Relaxed structures: PbSnO2

Sheets with different numbers of (100) layers were taken from layered PbSnO2, stacked as in the bulk. Indices refer to the conventional cell of the ordered crystal (P21/m). On the tetragonal axes of the simpler crystal in which Sn and Pb aren't told apart, (100) is of the type {001}. Each sheet stands free in vacuum, and its atoms and in-plane lattice relaxed.

PbSnO2 (P21/m), relaxed in rev-vdW-DF2 (VASP):
{"group": "P2_1/m", "cell": {"a": 4.976, "b": 3.969, "c": 7.797, "beta": 91.16}, "sites": [["O", "2e", 0.0035, 0.25, 0.3641], ["O", "2e", 0.0117, 0.75, 0.1156], ["Pb", "2e", 0.247, 0.25, 0.6322], ["Sn", "2e", 0.226, 0.25, 0.125]]}

A sheet of PbSnO2 (P21/m), 2 layers, relaxed in rev-vdW-DF2 (VASP):
16
Lattice="4.0496 0 0 0 7.541 0 0 0 20.325" pbc="T T F"
Pb 1.012 4.724 6.375
Sn 1.012 0.9 6.494
O 3.037 0.853 7.54
O 1.012 2.751 7.643
O 3.037 4.791 7.555
O 1.012 6.649 7.767
Sn 3.037 6.596 8.769
Pb 3.037 2.796 8.86
Pb 1.012 4.837 11.465
Sn 1.012 1.037 11.556
O 3.037 0.985 12.558
O 3.037 4.882 12.682
O 1.012 2.843 12.77
O 1.012 6.78 12.785
Sn 3.037 6.733 13.831
Pb 3.037 2.91 13.95
